Orthorhombic ZrCo5NiGe6 from first principles

The starting structure is that of ZrCo6Ge6 (P6/mmm), with 1/6 of the Co replaced by Ni in one ordered arrangement.

Method
We optimised the atoms and lattice with plane-wave r2SCAN in VASP, keeping the symmetry. We then ran v2-sregTM (VASP) on the result. For comparison we relaxed it with PBEsol (GPAW) and the machine-learned potential MACE-MPA-0.

Computing times, on virtual CPUs of a shared Intel Xeon server
Method | k-points | One run
r2SCAN (VASP) | 8×8×5 | not given
r2SCAN (GPAW) | 8×8×5 | 27 min on 8 CPUs
PBEsol (GPAW) | 8×8×5 | 10 min on 8 CPUs
v2-sregTM (VASP) | 8×8×5 | not given
MACE-MPA-0 | n/a | under 1 s on 1 CPU
PBEsol+DMFT (w2dynamics) | 8×8×4 | not given
One run is the wall time to compute the 13-atom cell from scratch, at fixed geometry with those k-points, plus any analysis of its bands, orbitals and charges, which differs between methods. DMFT's k-points and times are for primitive cells, which can have fewer atoms, and one run covers its bands and all the iterations of its loop.

r2SCAN tends to overstate a metal's moments. v2-sregTM is a simplified and regularised form of Tao and Mo's meta-GGA. The density of states is a broadened average over interpolated bands, and can be 20% or more from the value at the Fermi level itself. The spins were started parallel, and another order may lie lower.

Structure
data_ZrCo5NiGe6
_symmetry_space_group_name_H-M 'Cmm2'
_symmetry_Int_Tables_number 35
_cell_length_a 5.087
_cell_length_b 8.666
_cell_length_c 7.734
_cell_angle_alpha 90
_cell_angle_beta 90
_cell_angle_gamma 90
loop_
_atom_site_label
_atom_site_fract_x
_atom_site_fract_y
_atom_site_fract_z
Co1 0 0.5 0.7491
Co2 0.25 0.25 0.2494
Co3 0.25 0.25 0.7512
Ni1 0 0.5 0.2524
Ge1 0 0.3289 0.4998
Ge2 0 0 0.3394
Ge3 0 0 0.6569
Ge4 0 0.3324 0.0015
Zr1 0 0 0.9984

Stability
At 0 K, MACE-MPA-0 finds it unstable, with imaginary vibration at the zone centre (down to 46i cm⁻¹).

Properties
Method | Formation energy (eV/atom) | Spin moment per atom (μB) | Volume per atom (Å³) | Density of states within 0.4 eV of E_F (states/eV per atom)
r2SCAN | −0.230 | 0.28 | 13.11 | 0.67
PBEsol | −0.423 | 0.02 | 12.87 | 0.72
MACE-MPA-0 | −0.340 | n/a | 13.42 | n/a
v2-sregTM | n/a | 0.04 | n/a | 0.64

It has no band gap in r2SCAN, and the states at the Fermi level are mainly Co d. Dynamical mean-field theory (PBEsol+DMFT in w2dynamics; U = 7.3 eV and J = 0.88 eV on Co d; U = 8.5 eV and J = 0.93 eV on Ni d) describes the paramagnet at 600 K. Such results depend on U and J. The paramagnet is a Fermi liquid. It has a mass enhancement of 1.4 and no large unscreened d moment.